Relaxed structures: MgAl2S4

In MgAl2S4, every S atom was replaced by Se or Te. Each began in the structure of MgAl2S4, and the atoms and the lattice relaxed within its symmetry.

MgAl2S4 (R-3m), relaxed in rev-vdW-DF2 (Quantum ESPRESSO):
{"group": "R-3m", "cell": {"a": 3.701, "c": 36.65}, "sites": [["Al", "6c", 0, 0, 0.2366], ["Mg", "3a", 0, 0, 0], ["S", "6c", 0, 0, 0.1232], ["S", "6c", 0, 0, 0.2958]]}

MgAl2S4 (R-3m), relaxed in BEEF-vdW (VASP):
{"group": "R-3m", "cell": {"a": 3.722, "c": 37.785}, "sites": [["Al", "6c", 0, 0, 0.2392], ["Mg", "3a", 0, 0, 0], ["S", "6c", 0, 0, 0.1195], ["S", "6c", 0, 0, 0.2966]]}

MgAl2S4 (R-3m), relaxed in PBEsol+D3 (SIESTA):
{"group": "R-3m", "cell": {"a": 3.666, "c": 36.183}, "sites": [["Al", "6c", 0, 0, 0.2356], ["Mg", "3a", 0, 0, 0], ["S", "6c", 0, 0, 0.1252], ["S", "6c", 0, 0, 0.2955]]}

MgAl2Se4 (R-3m), relaxed in rev-vdW-DF2 (Quantum ESPRESSO):
{"group": "R-3m", "cell": {"a": 3.9, "c": 38.776}, "sites": [["Al", "6c", 0, 0, 0.2369], ["Mg", "3a", 0, 0, 0], ["Se", "6c", 0, 0, 0.1242], ["Se", "6c", 0, 0, 0.2964]]}

MgAl2Se4 (R-3m), relaxed in BEEF-vdW (VASP):
{"group": "R-3m", "cell": {"a": 3.933, "c": 40.186}, "sites": [["Al", "6c", 0, 0, 0.2398], ["Mg", "3a", 0, 0, 0], ["Se", "6c", 0, 0, 0.1202], ["Se", "6c", 0, 0, 0.2974]]}

MgAl2Se4 (R-3m), relaxed in PBEsol+D3 (SIESTA):
{"group": "R-3m", "cell": {"a": 3.865, "c": 38.243}, "sites": [["Al", "6c", 0, 0, 0.2359], ["Mg", "3a", 0, 0, 0], ["Se", "6c", 0, 0, 0.1258], ["Se", "6c", 0, 0, 0.296]]}

MgAl2Te4 (R-3m), relaxed in rev-vdW-DF2 (Quantum ESPRESSO):
{"group": "R-3m", "cell": {"a": 4.244, "c": 42.15}, "sites": [["Al", "6c", 0, 0, 0.2365], ["Mg", "3a", 0, 0, 0], ["Te", "6c", 0, 0, 0.1253], ["Te", "6c", 0, 0, 0.2969]]}

MgAl2Te4 (R-3m), relaxed in BEEF-vdW (VASP):
{"group": "R-3m", "cell": {"a": 4.286, "c": 43.764}, "sites": [["Al", "6c", 0, 0, 0.2395], ["Mg", "3a", 0, 0, 0], ["Te", "6c", 0, 0, 0.1212], ["Te", "6c", 0, 0, 0.2978]]}

MgAl2Te4 (R-3m), relaxed in PBEsol+D3 (SIESTA):
{"group": "R-3m", "cell": {"a": 4.202, "c": 41.585}, "sites": [["Al", "6c", 0, 0, 0.2356], ["Mg", "3a", 0, 0, 0], ["Te", "6c", 0, 0, 0.1267], ["Te", "6c", 0, 0, 0.2963]]}

MgAl2Se4 (R-3m), held on the lattice of MgAl2S4, relaxed in rev-vdW-DF2 (Quantum ESPRESSO):
{"group": "R-3m", "cell": {"a": 3.701, "c": 36.65}, "sites": [["Al", "6c", 0, 0, 0.2333], ["Mg", "3a", 0, 0, 0], ["Se", "6c", 0, 0, 0.1301], ["Se", "6c", 0, 0, 0.2947]]}

MgAl2Se4 (R-3m), held on the lattice of MgAl2S4, relaxed in BEEF-vdW (VASP):
{"group": "R-3m", "cell": {"a": 3.722, "c": 37.785}, "sites": [["Al", "6c", 0, 0, 0.2347], ["Mg", "3a", 0, 0, 0], ["Se", "6c", 0, 0, 0.1282], ["Se", "6c", 0, 0, 0.2948]]}

MgAl2Se4 (R-3m), held on the lattice of MgAl2S4, relaxed in PBEsol+D3 (SIESTA):
{"group": "R-3m", "cell": {"a": 3.666, "c": 36.184}, "sites": [["Al", "6c", 0, 0, 0.233], ["Mg", "3a", 0, 0, 0], ["Se", "6c", 0, 0, 0.1309], ["Se", "6c", 0, 0, 0.2946]]}
